Crystal record: BaPd2Pt2Ag (Imm2)

BaPd2Pt2Ag was derived from SrPd4Ag (F-43m) by replacing 50% of the Pd by Pt in an ordered pattern, then replacing Sr by Ba.

Structure relaxed by PBEsol in our DFT code. Relaxed separately: the hybrid HSE06 (our DFT code), the machine-learned potential SevenNet-0 and r2SCAN (our DFT code).

Computing times, on virtual CPUs of a shared AMD EPYC server
Method | k-points | One run
PBEsol (our DFT code) | 9×9×9 | 92 s on 1 CPU
r2SCAN (our DFT code) | 9×9×9 | 1.7 min on 1 CPU
MS-B86bl (VASP) | 9×9×9 | not given
HSE06 (our DFT code) | 7×7×7 | 80 s on 6 CPUs
HSEsol (our DFT code) | 7×7×7 | 73 s on 6 CPUs
SevenNet-0 | n/a | under 1 s on 1 CPU
PBEsol+DMFT (w2dynamics) | 8×8×8 | not given
One run is the wall time to compute the 6-atom cell from scratch, at fixed geometry with those k-points, plus any analysis of its bands, orbitals and charges, which differs between methods. DMFT's k-points and times are for primitive cells, which can have fewer atoms, and one run covers its bands and all the iterations of its loop.

HSE06 tends to make a metal's bands too wide and its moments too large, so a GGA is often nearer to measurement. The density of states is a broadened average over interpolated bands, and can be 20% or more from the value at the Fermi level itself.

The crystal is orthorhombic (Imm2). Its primitive cell in POSCAR format:
BaPd2Pt2Ag
1.0
0 3.7879 3.7879
3.8309 -0.0402 3.8281
3.8309 3.8281 -0.0402
Ba Pd Pt Ag
1 2 2 1
Direct
0.0008 0.9992 0.9992
0.3729 0.8758 0.3784
0.3729 0.3784 0.8758
0.3729 0.3777 0.3777
0.8717 0.3777 0.3777
0.7588 0.7412 0.7412

Property | Method and value
Formation energy (eV/atom) | PBEsol gives −0.284, HSE06 gives −0.405, SevenNet-0 gives −0.352, r2SCAN gives −0.359
Volume per atom (Å³) | PBEsol gives 18.71, HSE06 gives 19.47, SevenNet-0 gives 19.92, r2SCAN gives 19.38
Bulk modulus (GPa) | PBEsol gives 125, SevenNet-0 gives 100
Density of states at E_F (states/eV per atom) | PBEsol gives 0.58, HSE06 gives 0.33, r2SCAN gives 0.51
Shear modulus (GPa) | PBEsol gives 30, SevenNet-0 gives 27
Debye temperature from elasticity (K) | PBEsol gives 195, SevenNet-0 gives 188
Highest phonon at Γ (cm⁻¹) | PBEsol gives 231, SevenNet-0 gives 202, r2SCAN gives 216

It has no band gap in PBEsol, and the states at the Fermi level are mainly Pt d and Pd d. It has none in HSE06 or HSEsol either. Dynamical mean-field theory (PBEsol+DMFT in w2dynamics; U = 5.1 eV and J = 0.7 eV on Pd d) describes the paramagnet at 600 K. Such results depend on U and J. The paramagnet is a Fermi liquid. It has a mass enhancement of 1.0 and no large unscreened d moment.

At 0 K, PBEsol finds no imaginary vibration at the zone centre, though r2SCAN finds almost no stiffness against one strain.